Relaxed structures: Al5PAsSb3

In Al5PAsSb3, every Al atom was replaced by B or Ga. Each began in the structure of Al5PAsSb3, and the atoms and the lattice relaxed within its symmetry.

Al5PAsSb3 (R3m), relaxed in AM05 (VASP):
{"group": "R3m", "cell": {"a": 4.197, "c": 51.592}, "sites": [["Al", "3a", 0, 0, 0.1992], ["Al", "3a", 0, 0, 0.403], ["Al", "3a", 0, 0, 0.6033], ["Al", "3a", 0, 0, 0.795], ["Al", "3a", 0, 0, 0.9988], ["As", "3a", 0, 0, 0.951], ["P", "3a", 0, 0, 0.749], ["Sb", "3a", 0, 0, 0.1476], ["Sb", "3a", 0, 0, 0.3514], ["Sb", "3a", 0, 0, 0.5516]]}

Al5PAsSb3 (R3m), relaxed in HSE12+SOC (our DFT code):
{"group": "R3m", "cell": {"a": 4.186, "c": 51.458}, "sites": [["Al", "3a", 0, 0, 0.0011], ["Al", "3a", 0, 0, 0.2048], ["Al", "3a", 0, 0, 0.3968], ["Al", "3a", 0, 0, 0.5971], ["Al", "3a", 0, 0, 0.8008], ["As", "3a", 0, 0, 0.049], ["P", "3a", 0, 0, 0.2509], ["Sb", "3a", 0, 0, 0.4485], ["Sb", "3a", 0, 0, 0.6487], ["Sb", "3a", 0, 0, 0.8523]]}

B5PAsSb3 (R3m), relaxed in PBEsol (our DFT code):
{"group": "R3m", "cell": {"a": 3.538, "c": 43.409}, "sites": [["As", "3a", 0, 0, 0.9516], ["B", "3a", 0, 0, 0.1989], ["B", "3a", 0, 0, 0.4034], ["B", "3a", 0, 0, 0.6032], ["B", "3a", 0, 0, 0.7949], ["B", "3a", 0, 0, 0.9988], ["P", "3a", 0, 0, 0.7504], ["Sb", "3a", 0, 0, 0.1472], ["Sb", "3a", 0, 0, 0.3509], ["Sb", "3a", 0, 0, 0.5509]]}

B5PAsSb3 (R3m), relaxed in r2SCAN+rVV10 (our DFT code):
{"group": "R3m", "cell": {"a": 3.547, "c": 43.505}, "sites": [["As", "3a", 0, 0, 0.0484], ["B", "3a", 0, 0, 0.0012], ["B", "3a", 0, 0, 0.205], ["B", "3a", 0, 0, 0.3969], ["B", "3a", 0, 0, 0.5968], ["B", "3a", 0, 0, 0.8011], ["P", "3a", 0, 0, 0.2495], ["Sb", "3a", 0, 0, 0.4492], ["Sb", "3a", 0, 0, 0.6492], ["Sb", "3a", 0, 0, 0.8528]]}

Ga5PAsSb3 (R3m), relaxed in AM05 (VASP):
{"group": "R3m", "cell": {"a": 4.177, "c": 51.218}, "sites": [["As", "3a", 0, 0, 0.0489], ["Ga", "3a", 0, 0, 0.0009], ["Ga", "3a", 0, 0, 0.2046], ["Ga", "3a", 0, 0, 0.3969], ["Ga", "3a", 0, 0, 0.5971], ["Ga", "3a", 0, 0, 0.8009], ["P", "3a", 0, 0, 0.2506], ["Sb", "3a", 0, 0, 0.4488], ["Sb", "3a", 0, 0, 0.6489], ["Sb", "3a", 0, 0, 0.8523]]}

Ga5PAsSb3 (R3m), relaxed in r2SCAN+rVV10 (our DFT code):
{"group": "R3m", "cell": {"a": 4.163, "c": 51.054}, "sites": [["As", "3a", 0, 0, 0.0489], ["Ga", "3a", 0, 0, 0.001], ["Ga", "3a", 0, 0, 0.2045], ["Ga", "3a", 0, 0, 0.397], ["Ga", "3a", 0, 0, 0.5972], ["Ga", "3a", 0, 0, 0.8009], ["P", "3a", 0, 0, 0.2506], ["Sb", "3a", 0, 0, 0.4488], ["Sb", "3a", 0, 0, 0.649], ["Sb", "3a", 0, 0, 0.8523]]}

Ga5PAsSb3 (R3m), relaxed in HSE12+SOC (our DFT code):
{"group": "R3m", "cell": {"a": 4.174, "c": 51.215}, "sites": [["As", "3a", 0, 0, 0.0489], ["Ga", "3a", 0, 0, 0.001], ["Ga", "3a", 0, 0, 0.2042], ["Ga", "3a", 0, 0, 0.3972], ["Ga", "3a", 0, 0, 0.5973], ["Ga", "3a", 0, 0, 0.8008], ["P", "3a", 0, 0, 0.2504], ["Sb", "3a", 0, 0, 0.4489], ["Sb", "3a", 0, 0, 0.649], ["Sb", "3a", 0, 0, 0.8522]]}

Ga5PAsSb3 (R3m), held on the lattice of Al5PAsSb3, relaxed in r2SCAN (our DFT code):
{"group": "R3m", "cell": {"a": 4.197, "c": 51.558}, "sites": [["As", "3a", 0, 0, 0.9512], ["Ga", "3a", 0, 0, 0.1991], ["Ga", "3a", 0, 0, 0.4028], ["Ga", "3a", 0, 0, 0.603], ["Ga", "3a", 0, 0, 0.7955], ["Ga", "3a", 0, 0, 0.999], ["P", "3a", 0, 0, 0.7496], ["Sb", "3a", 0, 0, 0.1477], ["Sb", "3a", 0, 0, 0.351], ["Sb", "3a", 0, 0, 0.5511]]}

Ga5PAsSb3 (R3m), held on the lattice of Al5PAsSb3, relaxed in PBEsol (our DFT code):
{"group": "R3m", "cell": {"a": 4.186, "c": 51.419}, "sites": [["As", "3a", 0, 0, 0.9511], ["Ga", "3a", 0, 0, 0.1991], ["Ga", "3a", 0, 0, 0.4029], ["Ga", "3a", 0, 0, 0.6031], ["Ga", "3a", 0, 0, 0.7954], ["Ga", "3a", 0, 0, 0.999], ["P", "3a", 0, 0, 0.7494], ["Sb", "3a", 0, 0, 0.1477], ["Sb", "3a", 0, 0, 0.3511], ["Sb", "3a", 0, 0, 0.5512]]}

Ga5PAsSb3 (R3m), held on the lattice of Al5PAsSb3, relaxed in r2SCAN+rVV10 (our DFT code):
{"group": "R3m", "cell": {"a": 4.185, "c": 51.428}, "sites": [["As", "3a", 0, 0, 0.9512], ["Ga", "3a", 0, 0, 0.1991], ["Ga", "3a", 0, 0, 0.4028], ["Ga", "3a", 0, 0, 0.603], ["Ga", "3a", 0, 0, 0.7955], ["Ga", "3a", 0, 0, 0.999], ["P", "3a", 0, 0, 0.7495], ["Sb", "3a", 0, 0, 0.1477], ["Sb", "3a", 0, 0, 0.351], ["Sb", "3a", 0, 0, 0.5512]]}
